Relaxed structures: HgSiBi2

In HgSiBi2, every Si atom was replaced by Ge or Pb. Each began in the structure of HgSiBi2, and the atoms and the lattice relaxed within its symmetry.

HgGeBi2 (P3m1), held on the lattice of HgSiBi2, relaxed in PBEsol (GPAW):
{"group": "P3m1", "cell": {"a": 4.553, "c": 7.543}, "sites": [["Bi", "1a", 0, 0, 0.8715], ["Bi", "1c", "2/3", "1/3", 0.3753], ["Ge", "1a", 0, 0, 0.5114], ["Hg", "1c", "2/3", "1/3", 0.9918]]}
